Crystal record: C12H12Cl4AgN2 (P-1)

C12H12Cl4AgN2 was derived from C12H12Cl4CuN2 (P-1) by replacing Cu by Ag.

We optimised the atoms and lattice with plane-wave r2SCAN+D3(BJ) in our DFT code, keeping the symmetry.

Computing times, on virtual CPUs of a shared AMD EPYC server
Method | k-points | One run
r2SCAN+D3(BJ) (our DFT code) | 5×5×4 | 2.6 min on 1 CPU
r2SCAN+D3(BJ) (VASP) | 5×5×4 | not given
r2SCAN (our DFT code) | 5×5×4 | 88 s on 1 CPU
HSE06+D3(BJ) (our DFT code) | 5×5×4 | 1.7 min on 6 CPUs
One run is the wall time to compute the 31-atom cell from scratch, at fixed geometry with those k-points, plus any analysis of its bands, orbitals and charges, which differs between methods.

The formation energy's elemental references include diamond-cubic C. The density of states is a broadened average over interpolated bands, and can be 20% or more from the value at the Fermi level itself. A review of the runs doubts the band gap, density of states and formation energy, as a missing or small moment may come from starting with too little spin, or none.

The crystal is triclinic, P-1 (No. 2), with a = 6.729 Å, b = 7.266 Å, c = 8.365 Å, α = 68.7°, β = 71.4°, γ = 74.0°. Its sites are H 2i (0.652, 0.145, 0.289), 2i (0.620, 0.231, 0.002), 2i (0.238, 0.025, 0.159), 2i (0.042, 0.441, 0.691), 2i (0.191, 0.166, 0.552), 2i (0.066, 0.352, 0.168); C 2i (0.693, 0.079, 0.062), 2i (0.228, 0.065, 0.024), 2i (0.132, 0.258, 0.938), 2i (0.119, 0.297, 0.763), 2i (0.199, 0.148, 0.684), 2i (0.048, 0.405, 0.033); N 2i (0.710, 0.034, 0.228); Cl 2i (0.776, 0.195, 0.513), 2i (0.413, 0.449, 0.258); Ag 1h (1/2, 1/2, 1/2).

Method | Formation energy (eV/atom) | Volume per atom (Å³) | Density of states within 0.4 eV of E_F (states/eV per atom)
r2SCAN+D3(BJ) | −0.222 | 11.46 | 0.08

It has no band gap in r2SCAN+D3(BJ), and the states at the Fermi level are mainly Cl p and Ag d. It has none in HSE06+D3(BJ) either.